Relaxed structures: PtSe2

One point defect at a time was put into strained PtSe2: Se vacancy; Se-on-Pt antisite; Pt interstitial. The perfect cell has 27 atoms. Its lattice was held, and the atoms relaxed.

PtSe2 (P-3m1), under -2% of biaxial strain in the (0001) plane, relaxed in PBE+D3(BJ) (VASP):
{"group": "P-3m1", "cell": {"a": 3.696, "c": 4.961}, "sites": [["Pt", "1a", 0, 0, 0], ["Se", "2d", "1/3", "2/3", 0.7332]]}

A neutral Se vacancy in PtSe2 (P-3m1), under -2% of biaxial strain in the (0001) plane, 27-atom cell, relaxed in PBE+D3(BJ) (VASP):
{"group": "R3m", "cell": {"a": 11.089, "c": 14.884}, "sites": [["Pt", "9b", 0.1088, 0.2176, 0.8848], ["Pt", "9b", 0.1098, 0.5549, 0.2219], ["Pt", "9b", 0.111, 0.2221, 0.2257], ["Se", "3a", 0, 0, 0.3152], ["Se", "3a", 0, 0, 0.6445], ["Se", "9b", 0.2134, 0.1067, 0.1344], ["Se", "9b", 0.2196, 0.1098, 0.7993], ["Se", "9b", 0.2217, 0.4434, 0.1349], ["Se", "18c", 0.0006, 0.3271, 0.9765]]}

A neutral Se-on-Pt antisite in PtSe2 (P-3m1), under -2% of biaxial strain in the (0001) plane, 27-atom cell, relaxed in PBE+D3(BJ) (VASP):
{"group": "R-3m", "cell": {"a": 11.089, "c": 14.884}, "sites": [["Pt", "6c", 0, 0, 0.3334], ["Pt", "18f", 0, 0.3335, 0], ["Se", "3a", 0, 0, 0], ["Se", "18h", 0.1026, 0.5513, 0.5723], ["Se", "18h", 0.1103, 0.5551, 0.9113], ["Se", "18h", 0.1109, 0.2217, 0.5772]]}

A neutral Pt interstitial in PtSe2 (P-3m1), under -2% of biaxial strain in the (0001) plane, 27-atom cell, relaxed in PBE+D3(BJ) (VASP):
{"group": "R-3m", "cell": {"a": 11.089, "c": 14.884}, "sites": [["Pt", "3a", 0, 0, 0], ["Pt", "3b", 0, 0, 0.5], ["Pt", "6c", 0, 0, 0.3158], ["Pt", "18f", 0, 0.3358, 0], ["Se", "18h", 0.1048, 0.5524, 0.9043], ["Se", "18h", 0.1069, 0.5535, 0.2511], ["Se", "18h", 0.111, 0.5555, 0.577]]}
